Relaxed structures: Ti2Co2In

In Ti2Co2In, every Co atom was replaced by Ni, Rh or Ir. Each began in the structure of Ti2Co2In, and the atoms and the lattice relaxed within its symmetry.

Ti2Co2In (P4/mbm), relaxed in PBEsol (Quantum ESPRESSO):
{"group": "P4/mbm", "cell": {"a": 6.962, "c": 2.912}, "sites": [["Co", "4h", 0.1295, 0.3705, 0.5], ["In", "2b", 0, 0, 0.5], ["Ti", "4g", 0.161, 0.661, 0]]}

Ti2Ni2In (P4/mbm), relaxed in PBEsol (Quantum ESPRESSO):
{"group": "P4/mbm", "cell": {"a": 6.893, "c": 3.043}, "sites": [["In", "2b", 0, 0, 0.5], ["Ni", "4h", 0.1263, 0.3737, 0.5], ["Ti", "4g", 0.1646, 0.6646, 0]]}

Ti2Rh2In (P4/mbm), relaxed in PBEsol (Quantum ESPRESSO):
{"group": "P4/mbm", "cell": {"a": 7.328, "c": 2.969}, "sites": [["In", "2b", 0, 0, 0.5], ["Rh", "4h", 0.1331, 0.3669, 0.5], ["Ti", "4g", 0.1624, 0.6624, 0]]}

Ti2Ir2In (P4/mbm), relaxed in PBEsol (Quantum ESPRESSO):
{"group": "P4/mbm", "cell": {"a": 7.422, "c": 2.941}, "sites": [["In", "2b", 0, 0, 0.5], ["Ir", "4h", 0.1335, 0.3665, 0.5], ["Ti", "4g", 0.1605, 0.6605, 0]]}

Ti2Rh2In (P4/mbm), held on the lattice of Ti2Co2In, relaxed in r2SCAN (VASP):
{"group": "P4/mbm", "cell": {"a": 7.02, "c": 2.932}, "sites": [["In", "2b", 0, 0, 0.5], ["Rh", "4h", 0.1336, 0.3664, 0.5], ["Ti", "4g", 0.1655, 0.6655, 0]]}

Ti2Rh2In (P4/mbm), held on the lattice of Ti2Co2In, relaxed in PBEsol (Quantum ESPRESSO):
{"group": "P4/mbm", "cell": {"a": 6.962, "c": 2.912}, "sites": [["In", "2b", 0, 0, 0.5], ["Rh", "4h", 0.1334, 0.3666, 0.5], ["Ti", "4g", 0.1661, 0.6661, 0]]}
